Relaxed structures: Rb3OI

Films of Rb3OI with (11-20) faces were cut to different thicknesses. Each has the bulk's composition, and bare surfaces. Indices refer to the conventional cell of the ordered crystal (P63/mmc). The in-plane lattice was held at the bulk's, and all atoms relaxed.

Rb3OI (P63/mmc), relaxed in HSE06:
{"group": "P6_3/mmc", "cell": {"a": 7.921, "c": 7.038}, "sites": [["I", "2d", "1/3", "2/3", 0.75], ["O", "2a", 0, 0, 0], ["Rb", "6h", 0.1472, 0.2944, 0.25]]}

Rb3OI (P63/mmc), relaxed in r2SCAN+D4:
{"group": "P6_3/mmc", "cell": {"a": 7.725, "c": 6.957}, "sites": [["I", "2d", "1/3", "2/3", 0.75], ["O", "2a", 0, 0, 0], ["Rb", "6h", 0.1515, 0.3031, 0.25]]}

The (11-20) surface of Rb3OI (P63/mmc), 7.7 Å film, relaxed in HSE06:
20
Lattice="13.7109 0 0 0 7.0423 0 0 0 20.3361" pbc="T T F"
Rb 8.043 1.761 6.645
Rb 5.668 5.282 6.645
O 6.855 0 8.155
O 6.855 3.521 8.155
Rb 4.796 1.761 8.288
Rb 8.915 5.282 8.288
I 11.251 1.761 8.402
I 2.46 5.282 8.402
Rb 7.788 1.761 10.099
Rb 5.923 5.282 10.099
Rb 0.933 1.761 10.237
Rb 12.778 5.282 10.237
I 4.395 1.761 11.934
I 9.316 5.282 11.934
Rb 11.651 1.761 12.048
Rb 2.059 5.282 12.048
O 0 0 12.181
O 0 3.521 12.181
Rb 1.188 1.761 13.691
Rb 12.523 5.282 13.691

The (11-20) surface of Rb3OI (P63/mmc), 7.7 Å film, relaxed in PBEsol:
20
Lattice="13.3468 0 0 0 6.9141 0 0 0 20.3361" pbc="T T F"
Rb 7.852 1.729 6.657
Rb 5.495 5.186 6.657
O 6.673 0 8.169
O 6.673 3.457 8.169
Rb 4.616 1.729 8.294
Rb 8.731 5.186 8.294
I 10.959 1.729 8.46
I 2.387 5.186 8.46
Rb 7.594 1.729 10.1
Rb 5.753 5.186 10.1
Rb 0.921 1.729 10.236
Rb 12.426 5.186 10.236
I 4.286 1.729 11.876
I 9.061 5.186 11.876
Rb 11.29 1.729 12.042
Rb 2.057 5.186 12.042
O 0 0 12.167
O 0 3.457 12.167
Rb 1.179 1.729 13.679
Rb 12.168 5.186 13.679

The (11-20) surface of Rb3OI (P63/mmc), 7.7 Å film, relaxed in r2SCAN:
20
Lattice="13.4739 0 0 0 6.9946 0 0 0 20.3361" pbc="T T F"
Rb 7.932 1.749 6.611
Rb 5.542 5.246 6.611
O 6.737 0 8.13
O 6.737 3.497 8.13
Rb 4.665 1.749 8.263
Rb 8.808 5.246 8.263
I 11.087 1.749 8.428
I 2.387 5.246 8.428
Rb 7.667 1.749 10.078
Rb 5.807 5.246 10.078
Rb 0.93 1.749 10.258
Rb 12.544 5.246 10.258
I 4.35 1.749 11.908
I 9.124 5.246 11.908
Rb 11.402 1.749 12.073
Rb 2.072 5.246 12.073
O 0 0 12.206
O 0 3.497 12.206
Rb 1.195 1.749 13.726
Rb 12.279 5.246 13.726

The (11-20) surface of Rb3OI (P63/mmc), 7.7 Å film, relaxed in r2SCAN+D4:
20
Lattice="13.3848 0 0 0 6.9541 0 0 0 20.3361" pbc="T T F"
Rb 7.887 1.739 6.6
Rb 5.497 5.216 6.6
O 6.692 0 8.122
O 6.692 3.477 8.122
Rb 4.619 1.739 8.257
Rb 8.765 5.216 8.257
I 11.028 1.739 8.435
I 2.357 5.216 8.435
Rb 7.623 1.739 10.072
Rb 5.762 5.216 10.072
Rb 0.931 1.739 10.264
Rb 12.454 5.216 10.264
I 4.336 1.739 11.901
I 9.049 5.216 11.901
Rb 11.312 1.739 12.079
Rb 2.073 5.216 12.079
O 0 0 12.214
O 0 3.477 12.214
Rb 1.195 1.739 13.736
Rb 12.19 5.216 13.736

The (11-20) surface of Rb3OI (P63/mmc), 11.6 Å film, relaxed in HSE06:
30
Lattice="13.7109 0 0 0 7.0423 0 0 0 24.1889" pbc="T T F"
Rb 8.018 1.761 6.489
Rb 5.693 5.282 6.489
O 6.855 0 8.033
O 6.855 3.521 8.033
Rb 4.782 1.761 8.248
Rb 8.929 5.282 8.248
I 11.168 1.761 8.345
I 2.542 5.282 8.345
Rb 7.838 1.761 9.904
Rb 5.873 5.282 9.904
Rb 0.957 1.761 10.304
Rb 12.754 5.282 10.304
O 0 0 12.094
I 4.717 1.761 12.094
Rb 11.696 1.761 12.094
O 0 3.521 12.094
Rb 2.015 5.282 12.094
I 8.994 5.282 12.094
Rb 0.957 1.761 13.885
Rb 12.754 5.282 13.885
Rb 7.838 1.761 14.285
Rb 5.873 5.282 14.285
I 11.168 1.761 15.844
I 2.542 5.282 15.844
Rb 4.782 1.761 15.941
Rb 8.929 5.282 15.941
O 6.855 0 16.156
O 6.855 3.521 16.156
Rb 8.018 1.761 17.7
Rb 5.693 5.282 17.7

The (11-20) surface of Rb3OI (P63/mmc), 11.6 Å film, relaxed in PBEsol:
30
Lattice="13.3468 0 0 0 6.9141 0 0 0 24.1889" pbc="T T F"
Rb 7.823 1.729 6.58
Rb 5.523 5.186 6.58
O 6.673 0 8.13
O 6.673 3.457 8.13
Rb 4.602 1.729 8.336
Rb 8.745 5.186 8.336
I 10.898 1.729 8.428
I 2.449 5.186 8.428
Rb 7.644 1.729 9.985
Rb 5.703 5.186 9.985
Rb 0.954 1.729 10.31
Rb 12.393 5.186 10.31
O 0 0 12.094
I 4.557 1.729 12.094
Rb 11.343 1.729 12.094
O 0 3.457 12.094
Rb 2.004 5.186 12.094
I 8.79 5.186 12.094
Rb 0.954 1.729 13.879
Rb 12.393 5.186 13.879
Rb 7.644 1.729 14.204
Rb 5.703 5.186 14.204
I 10.898 1.729 15.761
I 2.449 5.186 15.761
Rb 4.602 1.729 15.853
Rb 8.745 5.186 15.853
O 6.673 0 16.059
O 6.673 3.457 16.059
Rb 7.823 1.729 17.609
Rb 5.523 5.186 17.609

The (11-20) surface of Rb3OI (P63/mmc), 11.6 Å film, relaxed in r2SCAN:
30
Lattice="13.4739 0 0 0 6.9946 0 0 0 24.1889" pbc="T T F"
Rb 7.898 1.749 6.517
Rb 5.576 5.246 6.517
O 6.737 0 8.081
O 6.737 3.497 8.081
Rb 4.648 1.749 8.289
Rb 8.825 5.246 8.289
I 11.026 1.749 8.369
I 2.448 5.246 8.369
Rb 7.717 1.749 9.95
Rb 5.757 5.246 9.95
Rb 0.965 1.749 10.295
Rb 12.509 5.246 10.295
O 0 0 12.094
I 4.593 1.749 12.094
Rb 11.458 1.749 12.094
O 0 3.497 12.094
Rb 2.016 5.246 12.094
I 8.88 5.246 12.094
Rb 0.965 1.749 13.894
Rb 12.509 5.246 13.894
Rb 7.717 1.749 14.239
Rb 5.757 5.246 14.239
I 11.026 1.749 15.82
I 2.448 5.246 15.82
Rb 4.648 1.749 15.9
Rb 8.825 5.246 15.9
O 6.737 0 16.108
O 6.737 3.497 16.108
Rb 7.898 1.749 17.672
Rb 5.576 5.246 17.672

The (11-20) surface of Rb3OI (P63/mmc), 11.6 Å film, relaxed in r2SCAN+D4:
30
Lattice="13.3848 0 0 0 6.9541 0 0 0 24.1889" pbc="T T F"
Rb 7.85 1.739 6.529
Rb 5.534 5.216 6.529
O 6.692 0 8.097
O 6.692 3.477 8.097
Rb 4.601 1.739 8.301
Rb 8.784 5.216 8.301
I 10.969 1.739 8.381
I 2.416 5.216 8.381
Rb 7.671 1.739 9.966
Rb 5.713 5.216 9.966
Rb 0.967 1.739 10.295
Rb 12.418 5.216 10.295
O 0 0 12.094
I 4.557 1.739 12.094
Rb 11.371 1.739 12.094
O 0 3.477 12.094
Rb 2.014 5.216 12.094
I 8.828 5.216 12.094
Rb 0.967 1.739 13.894
Rb 12.418 5.216 13.894
Rb 7.671 1.739 14.223
Rb 5.713 5.216 14.223
I 10.969 1.739 15.808
I 2.416 5.216 15.808
Rb 4.601 1.739 15.888
Rb 8.784 5.216 15.888
O 6.692 0 16.092
O 6.692 3.477 16.092
Rb 7.85 1.739 17.66
Rb 5.534 5.216 17.66

The (11-20) surface of Rb3OI (P63/mmc), 15.4 Å film, relaxed in HSE06:
40
Lattice="13.7109 0 0 0 7.0423 0 0 0 28.0418" pbc="T T F"
Rb 8.012 1.761 6.495
Rb 5.699 5.282 6.495
O 6.855 0 8.04
O 6.855 3.521 8.04
Rb 4.787 1.761 8.246
Rb 8.924 5.282 8.246
I 11.173 1.761 8.307
I 2.538 5.282 8.307
Rb 7.831 1.761 9.922
Rb 5.88 5.282 9.922
Rb 0.927 1.761 10.154
Rb 12.784 5.282 10.154
O 0 0 11.982
I 4.642 1.761 12.044
Rb 11.696 1.761 12.04
O 0 3.521 11.982
Rb 2.015 5.282 12.04
I 9.069 5.282 12.044
Rb 1.049 1.761 13.682
Rb 12.661 5.282 13.682
Rb 7.905 1.761 14.36
Rb 5.806 5.282 14.36
Rb 4.841 1.761 16.002
I 11.498 1.761 15.997
I 2.213 5.282 15.997
Rb 8.87 5.282 16.002
O 6.855 0 16.06
O 6.855 3.521 16.06
Rb 7.782 1.761 17.887
Rb 5.929 5.282 17.887
Rb 0.976 1.761 18.12
Rb 12.735 5.282 18.12
I 4.318 1.761 19.735
I 9.393 5.282 19.735
Rb 11.643 1.761 19.796
Rb 2.068 5.282 19.796
O 0 0 20.001
O 0 3.521 20.001
Rb 1.156 1.761 21.546
Rb 12.555 5.282 21.546

The (11-20) surface of Rb3OI (P63/mmc), 15.4 Å film, relaxed in PBEsol:
40
Lattice="13.3468 0 0 0 6.9141 0 0 0 28.0418" pbc="T T F"
Rb 7.819 1.729 6.614
Rb 5.528 5.186 6.614
O 6.673 0 8.163
O 6.673 3.457 8.163
Rb 4.609 1.729 8.363
I 10.901 1.729 8.435
I 2.446 5.186 8.435
Rb 8.738 5.186 8.363
Rb 7.638 1.729 10.033
Rb 5.708 5.186 10.033
Rb 0.928 1.729 10.214
Rb 12.419 5.186 10.214
O 0 0 12.034
O 0 3.457 12.034
I 4.509 1.729 12.084
Rb 11.34 1.729 12.094
Rb 2.007 5.186 12.094
I 8.838 5.186 12.084
Rb 1.042 1.729 13.731
Rb 12.305 5.186 13.731
Rb 7.715 1.729 14.311
Rb 5.632 5.186 14.311
Rb 4.667 1.729 15.948
Rb 8.68 5.186 15.948
O 6.673 0 16.008
I 11.183 1.729 15.958
O 6.673 3.457 16.008
I 2.164 5.186 15.958
Rb 7.601 1.729 17.828
Rb 5.746 5.186 17.828
Rb 0.965 1.729 18.009
Rb 12.382 5.186 18.009
I 4.228 1.729 19.607
I 9.119 5.186 19.607
Rb 11.282 1.729 19.678
Rb 2.065 5.186 19.678
O 0 0 19.879
O 0 3.457 19.879
Rb 1.145 1.729 21.428
Rb 12.202 5.186 21.428

The (11-20) surface of Rb3OI (P63/mmc), 15.4 Å film, relaxed in r2SCAN:
40
Lattice="13.4739 0 0 0 6.9946 0 0 0 28.0418" pbc="T T F"
Rb 7.896 1.749 6.526
Rb 5.578 5.246 6.526
O 6.737 0 8.087
O 6.737 3.497 8.087
Rb 4.654 1.749 8.287
Rb 8.82 5.246 8.287
I 11.028 1.749 8.358
I 2.446 5.246 8.358
Rb 7.709 1.749 9.971
Rb 5.765 5.246 9.971
Rb 0.941 1.749 10.191
Rb 12.532 5.246 10.191
O 0 0 12.026
O 0 3.497 12.026
I 4.547 1.749 12.058
Rb 11.453 1.749 12.08
Rb 2.021 5.246 12.08
I 8.927 5.246 12.058
Rb 1.05 1.749 13.737
Rb 12.424 5.246 13.737
Rb 7.786 1.749 14.305
Rb 5.687 5.246 14.305
O 6.737 0 16.016
Rb 4.716 1.749 15.962
I 11.284 1.749 15.984
O 6.737 3.497 16.016
I 2.19 5.246 15.984
Rb 8.758 5.246 15.962
Rb 7.678 1.749 17.85
Rb 5.795 5.246 17.85
Rb 0.972 1.749 18.071
Rb 12.502 5.246 18.071
I 4.291 1.749 19.683
I 9.183 5.246 19.683
Rb 11.391 1.749 19.755
Rb 2.083 5.246 19.755
O 0 0 19.955
O 0 3.497 19.955
Rb 1.159 1.749 21.515
Rb 12.315 5.246 21.515

The (11-20) surface of Rb3OI (P63/mmc), 15.4 Å film, relaxed in r2SCAN+D4:
40
Lattice="13.3848 0 0 0 6.9541 0 0 0 28.0418" pbc="T T F"
Rb 7.85 1.739 6.544
Rb 5.535 5.216 6.544
O 6.692 0 8.108
O 6.692 3.477 8.108
Rb 4.608 1.739 8.305
Rb 8.777 5.216 8.305
I 10.972 1.739 8.384
I 2.413 5.216 8.384
Rb 7.664 1.739 9.993
Rb 5.721 5.216 9.993
Rb 0.946 1.739 10.214
Rb 12.439 5.216 10.214
O 0 0 12.048
O 0 3.477 12.048
I 4.515 1.739 12.064
Rb 11.364 1.739 12.098
Rb 2.02 5.216 12.098
I 8.87 5.216 12.064
Rb 1.049 1.739 13.76
Rb 12.336 5.216 13.76
Rb 7.741 1.739 14.282
Rb 5.644 5.216 14.282
Rb 4.672 1.739 15.944
Rb 8.713 5.216 15.944
O 6.692 0 15.993
I 11.207 1.739 15.977
O 6.692 3.477 15.993
I 2.178 5.216 15.977
Rb 7.638 1.739 17.828
Rb 5.746 5.216 17.828
Rb 0.972 1.739 18.049
Rb 12.413 5.216 18.049
I 4.279 1.739 19.658
Rb 11.3 1.739 19.737
Rb 2.085 5.216 19.737
I 9.105 5.216 19.658
O 0 0 19.934
O 0 3.477 19.934
Rb 1.158 1.739 21.497
Rb 12.227 5.216 21.497
